Relaxed structures: LiScI4

In LiScI4, one I atom in 24 (next to 1 Li and 2 Sc) was replaced by S, Se or Te. All runs used one cell of 36 atoms, in which the atoms and the lattice relaxed.

LiScI4 (C2/m), relaxed in r2SCAN+D3(BJ):
{"group": "C2/m", "cell": {"a": 15.434, "b": 4.159, "c": 7.222, "beta": 117.64}, "sites": [["I", "4i", 0.1181, 0.5, 0.2948], ["I", "4i", 0.125, 0, 0.7829], ["Li", "2a", 0, 0, 0], ["Sc", "2d", 0, 0.5, 0.5]]}

LiScI4 (C2/m), relaxed in r2SCAN+D3(BJ)-ATM:
{"group": "C2/m", "cell": {"a": 15.506, "b": 4.166, "c": 7.238, "beta": 117.54}, "sites": [["I", "4i", 0.1174, 0.5, 0.2944], ["I", "4i", 0.1243, 0, 0.7817], ["Li", "2a", 0, 0, 0], ["Sc", "2d", 0, 0.5, 0.5]]}

S substituting for I (next to 1 Li and 2 Sc) in LiScI4 (C2/m), 1 in 24, relaxed in r2SCAN+D3(BJ):
36
Lattice="4.6473 6.0968 6.2446 -4.6473 6.0968 -6.2446 -10.8165 6.0968 6.8755" pbc="T T T"
Sc -6.138 7.936 -2.832
S -5.407 6.097 -1.462
I -8.708 8.14 -1.549
I -5.138 10.141 -1.157
Li -0.069 4.047 0.04
Li -0.069 8.147 0.04
Li -0.042 12.194 0.025
Li -7.349 6.097 0.057
Li -7.693 10.139 0.318
I -2.627 12.194 1.446
I -2.573 4.046 1.533
I -2.573 8.148 1.533
I -10.338 10.163 1.81
I 0.95 2.016 1.886
I 0.956 6.097 1.898
I 0.95 10.177 1.886
I -6.799 8.113 2.176
I -6.823 12.194 2.2
Sc -1.541 6.097 3.278
Sc -1.491 10.355 3.413
Sc -9.277 8.117 3.581
Sc -9.296 12.194 3.614
I -4.02 6.097 4.701
I -4.061 10.151 4.696
I -11.743 8.128 5.004
I -11.764 12.194 5.02
I -11.743 16.26 5.004
I -0.491 8.15 5.087
I -8.217 6.097 5.386
I -8.231 10.155 5.388
I -8.231 14.233 5.388
Li -3.045 8.151 6.563
I -5.69 8.128 8.055
I -5.683 12.194 8.053
I -2.152 10.177 8.421
Sc -4.629 10.174 9.825

S substituting for I (next to 1 Li and 2 Sc) in LiScI4 (C2/m), 1 in 24, relaxed in rVV10:
36
Lattice="4.5196 6.1674 6.1998 -4.5196 6.1674 -6.1998 -10.7236 6.1674 6.9784" pbc="T T T"
Sc -6.01 8.023 -2.763
I -8.597 8.228 -1.461
S -5.258 6.167 -1.39
I -5.013 10.263 -1.09
Li -0.081 4.098 0.043
Li -0.081 8.237 0.043
Li -0.039 12.335 0.033
Li -7.203 6.167 0.133
Li -7.579 10.261 0.387
I -2.602 4.09 1.527
I -2.602 8.245 1.527
I -2.641 12.335 1.452
I 0.954 2.049 1.874
I 0.956 6.167 1.886
I -10.241 10.279 1.882
I 0.954 10.286 1.874
I -6.674 8.209 2.255
I -6.703 12.335 2.278
Sc -1.566 6.167 3.275
Sc -1.49 10.479 3.437
Sc -9.177 8.21 3.67
Sc -9.2 12.335 3.708
I -4.049 6.167 4.737
I -4.077 10.274 4.739
I -11.664 8.22 5.105
I -0.493 8.239 5.11
I -11.695 12.335 5.118
I -11.664 16.45 5.105
I -8.111 6.167 5.492
I -8.128 10.273 5.496
I -8.128 14.397 5.496
Li -3.06 8.241 6.586
I -5.722 8.223 8.082
I -5.707 12.335 8.076
I -2.154 10.293 8.454
Sc -4.657 10.292 9.87

S substituting for I (next to 1 Li and 2 Sc) in LiScI4 (C2/m), 1 in 24, relaxed in r2SCAN+D3(BJ)-ATM:
36
Lattice="4.6794 6.106 6.2674 -4.6794 6.106 -6.2674 -10.8632 6.106 6.8798" pbc="T T T"
Sc -6.176 7.947 -2.848
I -8.748 8.154 -1.564
S -5.449 6.106 -1.479
I -5.174 10.155 -1.172
Li -0.066 4.052 0.04
Li -7.39 6.106 0.044
Li -0.066 8.16 0.04
Li -0.044 12.212 0.024
Li -7.732 10.154 0.309
I -2.574 4.052 1.54
I -2.574 8.16 1.54
I -2.632 12.212 1.45
I -10.382 10.178 1.808
I 0.948 2.017 1.893
I 0.957 6.106 1.905
I 0.948 10.195 1.893
I -6.843 8.125 2.171
I -6.865 12.212 2.195
Sc -1.543 6.106 3.285
Sc -1.497 10.371 3.419
Sc -9.32 8.129 3.578
Sc -9.338 12.212 3.611
I -4.024 6.106 4.709
I -4.068 10.164 4.703
I -11.787 8.141 5.005
I -11.805 12.212 5.022
I -11.787 16.283 5.005
I -0.494 8.163 5.095
I -8.26 6.106 5.384
I -8.272 10.17 5.384
I -8.272 14.254 5.384
Li -3.052 8.164 6.577
I -5.703 8.14 8.075
I -5.698 12.212 8.075
I -2.163 10.193 8.438
Sc -4.641 10.189 9.846

Se substituting for I (next to 1 Li and 2 Sc) in LiScI4 (C2/m), 1 in 24, relaxed in r2SCAN+D3(BJ):
36
Lattice="4.6026 6.154 6.2218 -4.6026 6.154 -6.2218 -10.7578 6.154 6.8846" pbc="T T T"
Sc -6.114 8.063 -2.872
I -8.632 8.209 -1.51
Se -5.287 6.154 -1.371
I -5.102 10.246 -1.172
Li -0.062 4.094 0.03
Li -0.062 8.214 0.03
Li -0.029 12.308 0.018
Li -7.424 6.154 0.214
Li -7.641 10.249 0.332
I -2.63 12.308 1.439
I -2.587 4.09 1.511
I -2.587 8.218 1.511
I -10.269 10.256 1.836
I 0.941 2.038 1.868
I 0.936 6.154 1.872
I 0.941 10.27 1.868
I -6.742 8.208 2.196
I -6.77 12.308 2.208
Sc -1.555 6.154 3.256
Sc -1.511 10.399 3.35
Sc -9.209 8.198 3.607
Sc -9.235 12.308 3.628
I -4.012 6.154 4.699
I -4.029 10.253 4.711
I -11.671 8.203 5.02
I -11.699 12.308 5.034
I -11.671 16.413 5.02
I -0.499 8.216 5.05
I -8.156 6.154 5.395
I -8.172 10.256 5.399
I -8.172 14.36 5.399
Li -3.038 8.213 6.553
I -5.666 8.206 8.057
I -5.644 12.308 8.051
I -2.139 10.254 8.418
Sc -4.607 10.264 9.828

Se substituting for I (next to 1 Li and 2 Sc) in LiScI4 (C2/m), 1 in 24, relaxed in rVV10:
36
Lattice="4.5121 6.1894 6.1958 -4.5121 6.1894 -6.1958 -10.7162 6.1894 6.9816" pbc="T T T"
Sc -6.008 8.096 -2.791
I -8.574 8.257 -1.454
Se -5.137 6.189 -1.283
I -5.005 10.312 -1.098
Li -0.082 4.117 0.025
Li -0.082 8.262 0.025
Li -0.036 12.379 0.021
Li -7.301 6.189 0.238
Li -7.572 10.305 0.393
I -2.612 4.108 1.516
I -2.612 8.271 1.516
I -2.638 12.379 1.463
I 0.95 2.064 1.857
I 0.943 6.189 1.872
I -10.232 10.315 1.886
I 0.95 10.315 1.857
I -6.669 8.252 2.265
I -6.697 12.379 2.278
Sc -1.572 6.189 3.267
Sc -1.496 10.472 3.405
Sc -9.167 8.243 3.678
Sc -9.193 12.379 3.704
I -4.047 6.189 4.733
I -4.062 10.312 4.742
I -11.654 8.248 5.104
I -0.493 8.256 5.098
I -11.688 12.379 5.117
I -11.654 16.51 5.104
I -8.102 6.189 5.491
I -8.121 10.315 5.495
I -8.121 14.443 5.495
Li -3.06 8.264 6.589
I -5.72 8.253 8.082
I -5.698 12.379 8.074
I -2.157 10.317 8.461
Sc -4.655 10.325 9.874

Se substituting for I (next to 1 Li and 2 Sc) in LiScI4 (C2/m), 1 in 24, relaxed in r2SCAN+D3(BJ)-ATM:
36
Lattice="4.6408 6.1668 6.2462 -4.6408 6.1668 -6.2462 -10.8025 6.1668 6.8786" pbc="T T T"
Sc -6.163 8.084 -2.903
I -8.674 8.228 -1.529
Se -5.347 6.167 -1.4
I -5.143 10.266 -1.197
Li -0.058 4.105 0.031
Li -0.058 8.228 0.031
Li -0.025 12.334 0.019
Li -7.491 6.167 0.218
Li -7.681 10.273 0.318
I -2.638 12.334 1.434
I -2.593 4.1 1.511
I -2.593 8.233 1.511
I -10.311 10.277 1.829
I 0.939 2.038 1.879
I 0.936 6.167 1.876
I 0.939 10.295 1.879
I -6.781 8.226 2.184
I -6.808 12.334 2.196
Sc -1.557 6.167 3.258
Sc -1.522 10.416 3.343
Sc -9.246 8.216 3.598
Sc -9.273 12.334 3.618
I -4.015 6.167 4.704
I -4.033 10.272 4.717
I -11.709 8.22 5.014
I -0.502 8.234 5.049
I -11.737 12.334 5.027
I -11.709 16.447 5.014
I -8.191 6.167 5.385
I -8.207 10.278 5.389
I -8.207 14.39 5.389
Li -3.04 8.228 6.564
I -5.671 8.223 8.075
I -5.648 12.334 8.068
I -2.14 10.275 8.43
Sc -4.605 10.284 9.845

Te substituting for I (next to 1 Li and 2 Sc) in LiScI4 (C2/m), 1 in 24, spin-polarized, relaxed in r2SCAN+D3(BJ):
36
Lattice="4.6211 6.2344 6.233 -4.6211 6.2344 -6.233 -10.7579 6.2344 6.8649" pbc="T T T"
Sc -6.162 8.287 -3.004
I -8.565 8.263 -1.494
Te -5.067 6.234 -1.315
I -5.112 10.401 -1.228
Li -0.025 4.168 0.023
Li -0.025 8.301 0.023
Li -0.018 12.469 0.012
Li -7.651 10.403 0.295
I -2.625 12.469 1.43
I -2.614 4.166 1.477
I -2.614 8.303 1.477
I 0.914 6.234 1.836
I -10.264 10.386 1.829
I 0.943 2.05 1.871
I 0.943 10.418 1.871
I -6.761 8.306 2.176
I -6.765 12.469 2.173
Sc -1.541 10.416 3.229
Sc -1.556 6.234 3.253
Sc -9.21 8.32 3.611
Sc -9.215 12.469 3.59
I -4.001 6.234 4.699
I -3.944 10.44 4.739
I -11.66 8.322 5.029
I -0.491 8.302 5.005
I -11.675 12.469 5.012
I -11.66 16.616 5.029
I -8.157 6.234 5.369
I -8.156 10.396 5.369
I -8.156 14.541 5.369
Li -3.03 8.301 6.528
Li -3.214 12.469 6.693
I -5.643 8.317 8.062
I -5.692 12.469 8.097
I -2.14 10.397 8.409
Sc -4.589 10.384 9.844

Te substituting for I (next to 1 Li and 2 Sc) in LiScI4 (C2/m), 1 in 24, spin-polarized, relaxed in rVV10:
36
Lattice="4.5421 6.2726 6.2096 -4.5421 6.2726 -6.2096 -10.7009 6.2726 6.9331" pbc="T T T"
Sc -6.082 8.328 -2.956
I -8.529 8.323 -1.458
Te -5 6.273 -1.242
I -5.027 10.466 -1.172
Li -0.031 4.194 0.03
Li -0.031 8.351 0.03
Li -0.016 12.545 0.015
Li -7.585 10.467 0.335
I -2.642 12.545 1.425
I -2.63 4.188 1.469
I -2.63 8.357 1.469
I 0.938 6.273 1.842
I 0.964 2.068 1.869
I -10.217 10.449 1.864
I 0.964 10.477 1.869
I -6.668 8.365 2.225
I -6.681 12.545 2.224
Sc -1.563 6.273 3.259
Sc -1.54 10.49 3.253
Sc -9.158 12.545 3.647
Sc -9.146 8.37 3.666
I -4.032 6.273 4.717
I -3.987 10.495 4.752
I -0.485 8.352 5.037
I -11.621 8.371 5.091
I -11.646 12.545 5.082
I -11.621 16.72 5.091
I -8.078 6.273 5.445
I -8.083 10.461 5.446
I -8.083 14.629 5.446
Li -3.042 8.351 6.545
Li -3.192 12.545 6.698
I -5.675 8.368 8.074
I -5.708 12.545 8.102
I -2.126 10.453 8.435
Sc -4.604 10.448 9.876

Te substituting for I (next to 1 Li and 2 Sc) in LiScI4 (C2/m), 1 in 24, spin-polarized, relaxed in r2SCAN+D3(BJ)-ATM:
36
Lattice="4.6506 6.2446 6.2564 -4.6506 6.2446 -6.2564 -10.8008 6.2446 6.8715" pbc="T T T"
Sc -6.195 8.3 -3.02
I -8.596 8.277 -1.506
Te -5.096 6.245 -1.335
I -5.144 10.419 -1.245
Li -0.026 4.176 0.022
Li -0.026 8.313 0.022
Li -0.02 12.489 0.012
Li -7.685 10.419 0.286
I -2.629 12.489 1.437
I -2.619 4.173 1.485
I -2.619 8.316 1.485
I 0.91 6.245 1.839
I -10.304 10.403 1.828
I 0.941 2.054 1.875
I 0.941 10.436 1.875
I -6.801 8.319 2.173
I -6.803 12.489 2.17
Sc -1.544 10.434 3.237
Sc -1.56 6.245 3.261
Sc -9.249 8.334 3.611
Sc -9.254 12.489 3.589
I -4.004 6.245 4.71
I -3.945 10.457 4.75
I -11.7 8.336 5.031
I -0.493 8.315 5.011
I -11.714 12.489 5.012
I -11.7 16.642 5.031
I -8.197 6.245 5.369
I -8.195 10.414 5.368
I -8.195 14.565 5.368
Li -3.034 8.314 6.542
Li -3.229 12.489 6.711
I -5.653 8.331 8.085
I -5.703 12.489 8.12
I -2.15 10.415 8.43
Sc -4.599 10.4 9.867
